Relaxed structures: HfSnS3Se

A uniaxial stress strained HfSnS3Se along [1-100]. Positive strain is tensile. The atoms and the rest of the lattice relaxed, so that the only stress is the imposed one.

HfSnS3Se (P3m1), relaxed in rev-vdW-DF2 (Quantum ESPRESSO):
{"group": "P3m1", "cell": {"a": 3.684, "c": 11.908}, "sites": [["Hf", "1a", 0, 0, 0.0083], ["S", "1b", "1/3", "2/3", 0.126], ["S", "1b", "1/3", "2/3", 0.6222], ["S", "1c", "2/3", "1/3", 0.3732], ["Se", "1c", "2/3", "1/3", 0.8726], ["Sn", "1a", 0, 0, 0.4977]]}

HfSnS3Se (P3m1), -1.2% uniaxial strain along [1-100], relaxed in rev-vdW-DF2 (Quantum ESPRESSO):
{"group": "Cm", "cell": {"a": 6.305, "b": 3.694, "c": 11.943, "beta": 90.18}, "sites": [["Hf", "2a", 0.4998, 0.5, 0.9916], ["S", "2a", 0.167, 0.5, 0.627], ["S", "2a", 0.333, 0, 0.3777], ["S", "2a", 0.3339, 0, 0.8736], ["Se", "2a", 0.1664, 0.5, 0.1276], ["Sn", "2a", 0.5, 0.5, 0.5024]]}

HfSnS3Se (P3m1), +1.2% uniaxial strain along [1-100], relaxed in rev-vdW-DF2 (Quantum ESPRESSO):
{"group": "Cm", "cell": {"a": 6.458, "b": 3.676, "c": 11.871, "beta": 90.13}, "sites": [["Hf", "2a", 0.4998, 0.5, 0.9917], ["S", "2a", 0.1664, 0.5, 0.3778], ["S", "2a", 0.1672, 0.5, 0.8744], ["S", "2a", 0.3337, 0, 0.6267], ["Se", "2a", 0.3329, 0, 0.1273], ["Sn", "2a", 0, 0, 0.5022]]}

HfSnS3Se (P3m1), +2.4% uniaxial strain along [1-100], relaxed in rev-vdW-DF2 (Quantum ESPRESSO):
{"group": "Cm", "cell": {"a": 6.535, "b": 3.668, "c": 11.831, "beta": 90.23}, "sites": [["Hf", "2a", 0.4996, 0.5, 0.9917], ["S", "2a", 0.166, 0.5, 0.3778], ["S", "2a", 0.1678, 0.5, 0.8748], ["S", "2a", 0.3342, 0, 0.6265], ["Se", "2a", 0.3324, 0, 0.1271], ["Sn", "2a", 0.0001, 0, 0.5021]]}

HfSnS3Se (P3m1), +2.4% uniaxial strain along [1-100], other dimensions held, relaxed in rev-vdW-DF2 (Quantum ESPRESSO):
{"group": "Cm", "cell": {"a": 6.535, "b": 3.684, "c": 11.905, "beta": 90.0}, "sites": [["Hf", "2a", 0.4997, 0.5, 0.9917], ["S", "2a", 0.1666, 0.5, 0.3787], ["S", "2a", 0.1684, 0.5, 0.8757], ["S", "2a", 0.3334, 0, 0.6256], ["Se", "2a", 0.3319, 0, 0.1261], ["Sn", "2a", 0.5, 0.5, 0.5022]]}
